Relaxed structures: Ti6PdSb

The amount of Mg in Ti6PdSb was varied, by putting it in place of one Ti atom in cells of 32, 16 and 8 atoms. In each cell the atoms and the lattice relaxed.

Ti6PdSb (Pm-3), relaxed in HSEsol (our DFT code):
{"group": "Pm-3", "cell": {"a": 5.061}, "sites": [["Pd", "1a", 0, 0, 0], ["Sb", "1b", 0.5, 0.5, 0.5], ["Ti", "6g", 0, 0.2409, 0.5]]}

Mg substituting for Ti in Ti6PdSb (Pm-3), 4.17% Mg, relaxed in r2SCAN (our DFT code):
{"group": "Imm2", "cell": {"a": 10.175, "b": 10.284, "c": 10.337}, "sites": [["Mg", "2b", 0, 0.5, 0.6288], ["Pd", "4c", 0.2489, 0, 0.7487], ["Pd", "4c", 0.2489, 0.5, 0.7509], ["Sb", "4d", 0, 0.2481, 0.4955], ["Sb", "4d", 0, 0.2488, 0.0006], ["Ti", "2a", 0, 0, 0.1279], ["Ti", "2a", 0, 0, 0.3681], ["Ti", "2a", 0, 0, 0.6268], ["Ti", "2a", 0, 0, 0.8696], ["Ti", "2b", 0, 0.5, 0.1311], ["Ti", "2b", 0, 0.5, 0.3617], ["Ti", "2b", 0, 0.5, 0.8836], ["Ti", "8e", 0.1287, 0.2489, 0.751], ["Ti", "8e", 0.1311, 0.2509, 0.2498], ["Ti", "8e", 0.2492, 0.1202, 0], ["Ti", "8e", 0.25, 0.1217, 0.5018]]}

Mg substituting for Ti in Ti6PdSb (Pm-3), 4.17% Mg, relaxed in PBEsol (our DFT code):
{"group": "Imm2", "cell": {"a": 10.085, "b": 10.187, "c": 10.234}, "sites": [["Mg", "2b", 0, 0.5, 0.6293], ["Pd", "4c", 0.2489, 0.5, 0.751], ["Pd", "4c", 0.2489, 0, 0.7487], ["Sb", "4d", 0, 0.2483, 0.4954], ["Sb", "4d", 0, 0.2487, 0.0009], ["Ti", "2a", 0, 0, 0.1281], ["Ti", "2a", 0, 0, 0.368], ["Ti", "2a", 0, 0, 0.627], ["Ti", "2a", 0, 0, 0.8696], ["Ti", "2b", 0, 0.5, 0.1311], ["Ti", "2b", 0, 0.5, 0.361], ["Ti", "2b", 0, 0.5, 0.8849], ["Ti", "8e", 0.1287, 0.2486, 0.7512], ["Ti", "8e", 0.1313, 0.2509, 0.2495], ["Ti", "8e", 0.2489, 0.1202, 0.9997], ["Ti", "8e", 0.2498, 0.1216, 0.5019]]}

Mg substituting for Ti in Ti6PdSb (Pm-3), 4.17% Mg, relaxed in HSE06 (our DFT code):
{"group": "Imm2", "cell": {"a": 10.147, "b": 10.272, "c": 10.315}, "sites": [["Mg", "2b", 0, 0.5, 0.6285], ["Pd", "4c", 0.2484, 0, 0.7487], ["Pd", "4c", 0.2487, 0.5, 0.7514], ["Sb", "4d", 0, 0.2475, 0.495], ["Sb", "4d", 0, 0.2487, 0.0006], ["Ti", "2a", 0, 0, 0.1261], ["Ti", "2a", 0, 0, 0.3686], ["Ti", "2a", 0, 0, 0.6265], ["Ti", "2a", 0, 0, 0.867], ["Ti", "2b", 0, 0.5, 0.1327], ["Ti", "2b", 0, 0.5, 0.3612], ["Ti", "2b", 0, 0.5, 0.8844], ["Ti", "8e", 0.1284, 0.2495, 0.7506], ["Ti", "8e", 0.1314, 0.2496, 0.2501], ["Ti", "8e", 0.2496, 0.3803, 0.5012], ["Ti", "8e", 0.2499, 0.3779, 0.0015]]}

Mg substituting for Ti in Ti6PdSb (Pm-3), 8.33% Mg, relaxed in r2SCAN (our DFT code):
{"group": "Fmm2", "cell": {"a": 10.097, "b": 10.332, "c": 10.439}, "sites": [["Mg", "4a", 0, 0, 0.8739], ["Pd", "8d", 0.2477, 0, 0.7498], ["Sb", "8c", 0, 0.2474, 0.5035], ["Ti", "4a", 0, 0, 0.1375], ["Ti", "4a", 0, 0, 0.3697], ["Ti", "4a", 0, 0, 0.6212], ["Ti", "16e", 0.1303, 0.2499, 0.7494], ["Ti", "16e", 0.2491, 0.1212, 0.4984]]}

Mg substituting for Ti in Ti6PdSb (Pm-3), 8.33% Mg, relaxed in PBEsol (our DFT code):
{"group": "Fmm2", "cell": {"a": 10.012, "b": 10.236, "c": 10.337}, "sites": [["Mg", "4a", 0, 0, 0.8735], ["Pd", "8d", 0.2479, 0, 0.7499], ["Sb", "8c", 0, 0.2477, 0.5035], ["Ti", "4a", 0, 0, 0.1385], ["Ti", "4a", 0, 0, 0.3697], ["Ti", "4a", 0, 0, 0.6199], ["Ti", "16e", 0.1303, 0.2498, 0.7494], ["Ti", "16e", 0.2489, 0.1213, 0.4985]]}

Mg substituting for Ti in Ti6PdSb (Pm-3), 8.33% Mg, relaxed in HSE06 (our DFT code):
{"group": "Fmm2", "cell": {"a": 10.074, "b": 10.318, "c": 10.426}, "sites": [["Mg", "4a", 0, 0, 0.8746], ["Pd", "8d", 0.2469, 0, 0.7483], ["Sb", "8c", 0, 0.2468, 0.5043], ["Ti", "4a", 0, 0, 0.1377], ["Ti", "4a", 0, 0, 0.3698], ["Ti", "4a", 0, 0, 0.6218], ["Ti", "16e", 0.1303, 0.2493, 0.2499], ["Ti", "16e", 0.25, 0.1211, 0.4978]]}

Mg substituting for Ti in Ti6PdSb (Pm-3), 16.7% Mg, relaxed in r2SCAN (our DFT code):
8
Lattice="0 -5.2084 0 5.3504 0 0 0 0 4.957" pbc="T T T"
Ti 2.654 -3.948 0
Ti 2.654 -1.261 0
Pd 5.331 0 0
Ti 5.322 -2.604 1.169
Sb 2.757 -2.604 2.479
Mg 1.33 0 2.479
Ti 4.057 0 2.479
Ti 5.322 -2.604 3.788

Mg substituting for Ti in Ti6PdSb (Pm-3), 16.7% Mg, relaxed in PBEsol (our DFT code):
8
Lattice="0 -5.1488 0 5.3085 0 0 0 0 4.9203" pbc="T T T"
Ti 2.638 -3.903 0
Ti 2.638 -1.245 0
Pd 5.293 0 0
Ti 5.279 -2.574 1.164
Sb 2.736 -2.574 2.46
Mg 1.312 0 2.46
Ti 4.019 0 2.46
Ti 5.279 -2.574 3.756

Mg substituting for Ti in Ti6PdSb (Pm-3), 16.7% Mg, relaxed in LDA (VASP):
8
Lattice="0 -5.0915 0 5.2653 0 0 0 0 4.8695" pbc="T T T"
Ti 2.617 -3.867 0
Ti 2.617 -1.225 0
Pd 5.257 0 0
Ti 5.237 -2.546 1.15
Sb 2.713 -2.546 2.435
Mg 1.296 0 2.435
Ti 3.985 0 2.435
Ti 5.237 -2.546 3.72

Mg substituting for Ti in Ti6PdSb (Pm-3), 16.7% Mg, relaxed in HSE06 (our DFT code):
8
Lattice="0 -5.2171 0 5.3559 0 0 0 0 4.9229" pbc="T T T"
Ti 2.651 -3.952 0
Ti 2.651 -1.265 0
Pd 5.318 0 0
Ti 5.331 -2.609 1.156
Sb 2.774 -2.609 2.461
Mg 1.338 0 2.461
Ti 4.062 0 2.461
Ti 5.331 -2.609 3.767

Mg substituting for Ti in Ti6PdSb (Pm-3), 16.7% Mg, relaxed in HSEsol (our DFT code):
8
Lattice="0 -5.1703 0 5.3093 0 0 0 0 4.8797" pbc="T T T"
Ti 2.627 -3.918 0
Ti 2.627 -1.252 0
Pd 5.271 0 0
Ti 5.285 -2.585 1.142
Sb 2.75 -2.585 2.44
Mg 1.327 0 2.44
Ti 4.03 0 2.44
Ti 5.285 -2.585 3.738
